Relaxed structures: ZnCd4S2Te3

In ZnCd4S2Te3, every Cd atom was replaced by Mn, Hg or Pb. Each began in the structure of ZnCd4S2Te3, and the atoms and the lattice relaxed within its symmetry.

ZnCd4S2Te3 (R3m), relaxed in LDA (our DFT code):
{"group": "R3m", "cell": {"a": 4.282, "c": 52.697}, "sites": [["Cd", "3a", 0, 0, 0.0066], ["Cd", "3a", 0, 0, 0.1923], ["Cd", "3a", 0, 0, 0.4002], ["Cd", "3a", 0, 0, 0.5997], ["S", "3a", 0, 0, 0.0537], ["S", "3a", 0, 0, 0.8458], ["Te", "3a", 0, 0, 0.2448], ["Te", "3a", 0, 0, 0.4529], ["Te", "3a", 0, 0, 0.6517], ["Zn", "3a", 0, 0, 0.8023]]}

ZnMn4S2Te3 (R3m), spin-polarized, relaxed in PBEsol (VASP):
{"group": "R3m", "cell": {"a": 4.135, "c": 51.596}, "sites": [["Mn", "3a", 0, 0, 0.0082], ["Mn", "3a", 0, 0, 0.1916], ["Mn", "3a", 0, 0, 0.3974], ["Mn", "3a", 0, 0, 0.6007], ["S", "3a", 0, 0, 0.0537], ["S", "3a", 0, 0, 0.8481], ["Te", "3a", 0, 0, 0.2448], ["Te", "3a", 0, 0, 0.4502], ["Te", "3a", 0, 0, 0.6523], ["Zn", "3a", 0, 0, 0.8029]]}

ZnMn4S2Te3 (R3m), spin-polarized, relaxed in LDA (our DFT code):
{"group": "R3m", "cell": {"a": 4.026, "c": 50.172}, "sites": [["Mn", "3a", 0, 0, 0.0083], ["Mn", "3a", 0, 0, 0.1922], ["Mn", "3a", 0, 0, 0.3959], ["Mn", "3a", 0, 0, 0.6011], ["S", "3a", 0, 0, 0.0533], ["S", "3a", 0, 0, 0.849], ["Te", "3a", 0, 0, 0.2455], ["Te", "3a", 0, 0, 0.4491], ["Te", "3a", 0, 0, 0.6524], ["Zn", "3a", 0, 0, 0.8033]]}

ZnHg4S2Te3 (R3m), relaxed in r2SCAN (our DFT code):
{"group": "R3m", "cell": {"a": 4.399, "c": 53.975}, "sites": [["Hg", "3a", 0, 0, 0.4002], ["Hg", "3a", 0, 0, 0.599], ["Hg", "3a", 0, 0, 0.8076], ["Hg", "3a", 0, 0, 0.9935], ["S", "3a", 0, 0, 0.1548], ["S", "3a", 0, 0, 0.9467], ["Te", "3a", 0, 0, 0.3485], ["Te", "3a", 0, 0, 0.5467], ["Te", "3a", 0, 0, 0.7552], ["Zn", "3a", 0, 0, 0.1978]]}

ZnHg4S2Te3 (R3m), relaxed in PBEsol (VASP):
{"group": "R3m", "cell": {"a": 4.364, "c": 53.562}, "sites": [["Hg", "3a", 0, 0, 0.4002], ["Hg", "3a", 0, 0, 0.5991], ["Hg", "3a", 0, 0, 0.8076], ["Hg", "3a", 0, 0, 0.9936], ["S", "3a", 0, 0, 0.1547], ["S", "3a", 0, 0, 0.9466], ["Te", "3a", 0, 0, 0.3486], ["Te", "3a", 0, 0, 0.5467], ["Te", "3a", 0, 0, 0.7552], ["Zn", "3a", 0, 0, 0.1978]]}

ZnHg4S2Te3 (R3m), relaxed in LDA (our DFT code):
{"group": "R3m", "cell": {"a": 4.307, "c": 52.933}, "sites": [["Hg", "3a", 0, 0, 0.0066], ["Hg", "3a", 0, 0, 0.1922], ["Hg", "3a", 0, 0, 0.4009], ["Hg", "3a", 0, 0, 0.5998], ["S", "3a", 0, 0, 0.0536], ["S", "3a", 0, 0, 0.8453], ["Te", "3a", 0, 0, 0.2447], ["Te", "3a", 0, 0, 0.4533], ["Te", "3a", 0, 0, 0.6514], ["Zn", "3a", 0, 0, 0.8021]]}

ZnPb4S2Te3 (R3m), unstable to distortion according to a learned potential, relaxed in r2SCAN (our DFT code):
{"group": "R3m", "cell": {"a": 4.347, "c": 68.758}, "sites": [["Pb", "3a", 0, 0, 0.0081], ["Pb", "3a", 0, 0, 0.1897], ["Pb", "3a", 0, 0, 0.4066], ["Pb", "3a", 0, 0, 0.5987], ["S", "3a", 0, 0, 0.0555], ["S", "3a", 0, 0, 0.8389], ["Te", "3a", 0, 0, 0.2406], ["Te", "3a", 0, 0, 0.4585], ["Te", "3a", 0, 0, 0.65], ["Zn", "3a", 0, 0, 0.8034]]}

ZnPb4S2Te3 (R3m), unstable to distortion according to a learned potential, relaxed in PBEsol (VASP):
{"group": "R3m", "cell": {"a": 4.329, "c": 66.753}, "sites": [["Pb", "3a", 0, 0, 0.0085], ["Pb", "3a", 0, 0, 0.1903], ["Pb", "3a", 0, 0, 0.4065], ["Pb", "3a", 0, 0, 0.5993], ["S", "3a", 0, 0, 0.055], ["S", "3a", 0, 0, 0.8391], ["Te", "3a", 0, 0, 0.2405], ["Te", "3a", 0, 0, 0.4579], ["Te", "3a", 0, 0, 0.6496], ["Zn", "3a", 0, 0, 0.8033]]}

ZnPb4S2Te3 (R3m), unstable to distortion according to a learned potential, relaxed in LDA (our DFT code):
{"group": "R3m", "cell": {"a": 4.262, "c": 66.245}, "sites": [["Pb", "3a", 0, 0, 0.0087], ["Pb", "3a", 0, 0, 0.1904], ["Pb", "3a", 0, 0, 0.4067], ["Pb", "3a", 0, 0, 0.5994], ["S", "3a", 0, 0, 0.0548], ["S", "3a", 0, 0, 0.8388], ["Te", "3a", 0, 0, 0.2404], ["Te", "3a", 0, 0, 0.4578], ["Te", "3a", 0, 0, 0.6496], ["Zn", "3a", 0, 0, 0.8033]]}

ZnMn4S2Te3 (R3m), held on the lattice of ZnCd4S2Te3, spin-polarized, relaxed in r2SCAN (our DFT code):
{"group": "R3m", "cell": {"a": 4.378, "c": 53.781}, "sites": [["Mn", "3a", 0, 0, 0.4002], ["Mn", "3a", 0, 0, 0.6013], ["Mn", "3a", 0, 0, 0.8076], ["Mn", "3a", 0, 0, 0.9931], ["S", "3a", 0, 0, 0.1529], ["S", "3a", 0, 0, 0.947], ["Te", "3a", 0, 0, 0.3476], ["Te", "3a", 0, 0, 0.5485], ["Te", "3a", 0, 0, 0.7546], ["Zn", "3a", 0, 0, 0.1972]]}

ZnMn4S2Te3 (R3m), held on the lattice of ZnCd4S2Te3, spin-polarized, relaxed in PBEsol (VASP):
{"group": "R3m", "cell": {"a": 4.343, "c": 53.37}, "sites": [["Mn", "3a", 0, 0, 0.0072], ["Mn", "3a", 0, 0, 0.1923], ["Mn", "3a", 0, 0, 0.3982], ["Mn", "3a", 0, 0, 0.6], ["S", "3a", 0, 0, 0.0529], ["S", "3a", 0, 0, 0.8475], ["Te", "3a", 0, 0, 0.2456], ["Te", "3a", 0, 0, 0.451], ["Te", "3a", 0, 0, 0.6525], ["Zn", "3a", 0, 0, 0.8028]]}

ZnMn4S2Te3 (R3m), held on the lattice of ZnCd4S2Te3, spin-polarized, relaxed in LDA (our DFT code):
{"group": "R3m", "cell": {"a": 4.283, "c": 52.677}, "sites": [["Mn", "3a", 0, 0, 0.3998], ["Mn", "3a", 0, 0, 0.602], ["Mn", "3a", 0, 0, 0.8078], ["Mn", "3a", 0, 0, 0.9926], ["S", "3a", 0, 0, 0.1524], ["S", "3a", 0, 0, 0.9471], ["Te", "3a", 0, 0, 0.3474], ["Te", "3a", 0, 0, 0.5492], ["Te", "3a", 0, 0, 0.7543], ["Zn", "3a", 0, 0, 0.1973]]}
